Relaxed structures: NiSi

Films of NiSi with (001) faces were cut to different thicknesses. Each has the bulk's composition, and bare surfaces. The in-plane lattice was held at the bulk's, and all atoms relaxed.

The (001) surface of NiSi (P213), 4.5 Å film, relaxed in r2SCAN (VASP):
8
Lattice="4.4647 0 0 0 4.4647 0 0 0 16.1367" pbc="T T F"
Si 3.781 2.839 6.659
Ni 2.894 0.657 6.809
Si 0.663 0.627 7.125
Ni 1.59 2.901 7.318
Ni 3.823 3.796 8.818
Si 2.896 1.605 9.012
Ni 0.662 1.575 9.328
Si 1.549 3.858 9.478

The (001) surface of NiSi (P213), 6.7 Å film, relaxed in r2SCAN (VASP):
12
Lattice="4.4647 0 0 0 4.4647 0 0 0 18.3713" pbc="T T F"
Si 3.701 2.906 6.539
Ni 2.816 0.659 6.731
Si 0.583 0.673 7.133
Ni 1.527 2.893 7.447
Si 2.927 1.589 8.8
Ni 3.823 3.792 8.793
Ni 0.642 1.56 9.578
Si 1.538 3.821 9.572
Ni 2.938 0.661 10.925
Si 3.881 2.906 11.239
Ni 1.648 2.892 11.64
Si 0.764 0.674 11.832

The (001) surface of NiSi (P213), 8.9 Å film, relaxed in r2SCAN (VASP):
16
Lattice="4.4647 0 0 0 4.4647 0 0 0 20.6058" pbc="T T F"
Si 3.709 2.896 6.489
Ni 2.843 0.631 6.707
Si 0.609 0.632 7.09
Ni 1.541 2.854 7.441
Si 2.983 1.578 8.753
Ni 3.871 3.804 8.778
Si 1.595 3.778 9.581
Ni 0.707 1.557 9.694
Ni 2.94 0.675 10.912
Si 3.828 2.919 11.024
Ni 1.639 2.893 11.828
Si 0.751 0.655 11.853
Ni 3.773 3.844 13.165
Si 2.841 1.6 13.516
Ni 0.61 1.602 13.899
Si 1.477 3.801 14.117

The (001) surface of NiSi (P213), 11.2 Å film, relaxed in r2SCAN (VASP):
20
Lattice="4.4647 0 0 0 4.4647 0 0 0 22.8404" pbc="T T F"
Si 3.683 2.907 6.491
Ni 2.808 0.631 6.722
Si 0.575 0.637 7.08
Ni 1.51 2.859 7.447
Si 2.962 1.593 8.751
Ni 3.841 3.824 8.793
Si 1.566 3.8 9.573
Ni 0.694 1.577 9.694
Ni 2.897 0.684 10.944
Si 3.78 2.93 10.987
Si 0.685 0.697 11.854
Ni 1.568 2.917 11.897
Ni 3.771 3.809 13.147
Si 2.898 1.568 13.267
Ni 0.623 1.591 14.047
Si 1.502 3.825 14.09
Ni 2.954 0.627 15.394
Si 3.89 2.87 15.76
Ni 1.656 2.864 16.119
Si 0.782 0.675 16.35
